Relaxed structures: Pb4SSe2Te

In Pb4SSe2Te, every Pb atom was replaced by Ge or Sn. Each began in the structure of Pb4SSe2Te, and the atoms and the lattice relaxed within its symmetry.

Pb4SSe2Te (P2/m), relaxed in r2SCAN+rVV10:
{"group": "P2/m", "cell": {"a": 7.574, "b": 4.375, "c": 7.577, "beta": 109.49}, "sites": [["Pb", "2m", 0.2611, 0, 0.7509], ["Pb", "2n", 0.2647, 0.5, 0.257], ["S", "1e", 0.5, 0.5, 0], ["Se", "1f", 0, 0.5, 0.5], ["Se", "1g", 0.5, 0, 0.5], ["Te", "1a", 0, 0, 0]]}

Sn4SSe2Te (P2/m), unstable to distortion according to a learned potential, relaxed in PBEsol:
{"group": "P2/m", "cell": {"a": 7.32, "b": 4.237, "c": 7.339, "beta": 109.53}, "sites": [["S", "1e", 0.5, 0.5, 0], ["Se", "1f", 0, 0.5, 0.5], ["Se", "1g", 0.5, 0, 0.5], ["Sn", "2m", 0.2622, 0, 0.7516], ["Sn", "2n", 0.2658, 0.5, 0.2572], ["Te", "1a", 0, 0, 0]]}

Sn4SSe2Te (P2/m), unstable to distortion according to a learned potential, relaxed in r2SCAN+rVV10:
{"group": "P2/m", "cell": {"a": 7.367, "b": 4.264, "c": 7.386, "beta": 109.52}, "sites": [["S", "1e", 0.5, 0.5, 0], ["Se", "1f", 0, 0.5, 0.5], ["Se", "1g", 0.5, 0, 0.5], ["Sn", "2m", 0.2616, 0, 0.7512], ["Sn", "2n", 0.2653, 0.5, 0.257], ["Te", "1a", 0, 0, 0]]}

Sn4SSe2Te (P2/m), held on the lattice of Pb4SSe2Te, relaxed in r2SCAN:
{"group": "P2/m", "cell": {"a": 7.621, "b": 4.401, "c": 7.624, "beta": 109.49}, "sites": [["S", "1e", 0.5, 0.5, 0], ["Se", "1f", 0, 0.5, 0.5], ["Se", "1g", 0.5, 0, 0.5], ["Sn", "2m", 0.2595, 0, 0.7497], ["Sn", "2n", 0.2658, 0.5, 0.2554], ["Te", "1a", 0, 0, 0]]}

Sn4SSe2Te (P2/m), held on the lattice of Pb4SSe2Te, relaxed in PBEsol:
{"group": "P2/m", "cell": {"a": 7.527, "b": 4.341, "c": 7.528, "beta": 109.45}, "sites": [["S", "1e", 0.5, 0.5, 0], ["Se", "1f", 0, 0.5, 0.5], ["Se", "1g", 0.5, 0, 0.5], ["Sn", "2m", 0.2613, 0, 0.7511], ["Sn", "2n", 0.2655, 0.5, 0.2567], ["Te", "1a", 0, 0, 0]]}
